Crystal record: ScTi2Co3 (P4/mmm)

The starting structure is a calculated one from the Open Quantum Materials Database.

Method
Structure relaxed by r2SCAN in our DFT code. Relaxed separately: PBEsol (our DFT code) and the machine-learned potential SevenNet-0.

Computing times, on virtual CPUs of a shared AMD EPYC server
Method | k-points | One run
r2SCAN (our DFT code) | 13×13×4 | 97 s on 1 CPU
r2SCAN (VASP) | 13×13×4 | not given
PBEsol (our DFT code) | 13×13×4 | 67 s on 1 CPU
r2SCAN+rVV10 (our DFT code) | 13×13×4 | 54 s on 1 CPU
SevenNet-0 | n/a | under 1 s on 1 CPU
PBEsol+DMFT (w2dynamics) | 12×12×4 | not given
One run is the wall time to compute the 6-atom cell from scratch, at fixed geometry with those k-points, plus any analysis of its bands, orbitals and charges, which differs between methods. DMFT's k-points and times are for primitive cells, which can have fewer atoms, and one run covers its bands and all the iterations of its loop.

r2SCAN tends to overstate a metal's moments. The density of states is a broadened average over interpolated bands, and can be 20% or more from the value at the Fermi level itself. Bulk ScTi2Co3 was computed with parallel spins. At its relaxed geometry under PBEsol, the lower of two antiparallel starts ends within 15 meV per magnetic atom, so the true order is left open. That test may not hold for r2SCAN, which finds much larger moments.

Structure
The crystal is tetragonal (P4/mmm). Its primitive cell in extended XYZ format, in Å:
6
Lattice="3.0265 0 0 0 3.0265 0 0 0 9.2082" pbc="T T T"
Sc 0 0 0
Ti 0 0 3.105
Ti 0 0 6.103
Co 1.513 1.513 4.604
Co 1.513 1.513 1.739
Co 1.513 1.513 7.469

Stability
At 0 K, PBEsol finds no imaginary vibration at the zone centre, though SevenNet-0 finds it unstable, with imaginary vibration at the zone centre (down to 58i cm⁻¹).

Properties
Property | Method and value
Formation energy (eV/atom) | r2SCAN gives −0.421, PBEsol gives −0.413, SevenNet-0 gives −0.465
Spin moment per atom (μB) | r2SCAN gives 0.34, PBEsol gives 0.22
Volume per atom (Å³) | r2SCAN gives 14.06, PBEsol gives 13.36, SevenNet-0 gives 13.88
Bulk modulus (GPa) | PBEsol gives 145, SevenNet-0 gives 142
Density of states at E_F (states/eV per atom) | r2SCAN gives 0.39, PBEsol gives 0.94
Shear modulus (GPa) | PBEsol gives 51, SevenNet-0 gives 28

It has no band gap in r2SCAN. The hybrid HSE06 in our DFT code has no result, as its electronic state failed the program's own checks. Dynamical mean-field theory (PBEsol+DMFT in w2dynamics; U = 7.3 eV and J = 0.88 eV on Co d; U = 3.7 eV and J = 0.57 eV on Ti d) describes the paramagnet at 600 K. Such results depend on U and J. The paramagnet is a Fermi liquid. It has a mass enhancement of 1.6 and no large unscreened d moment.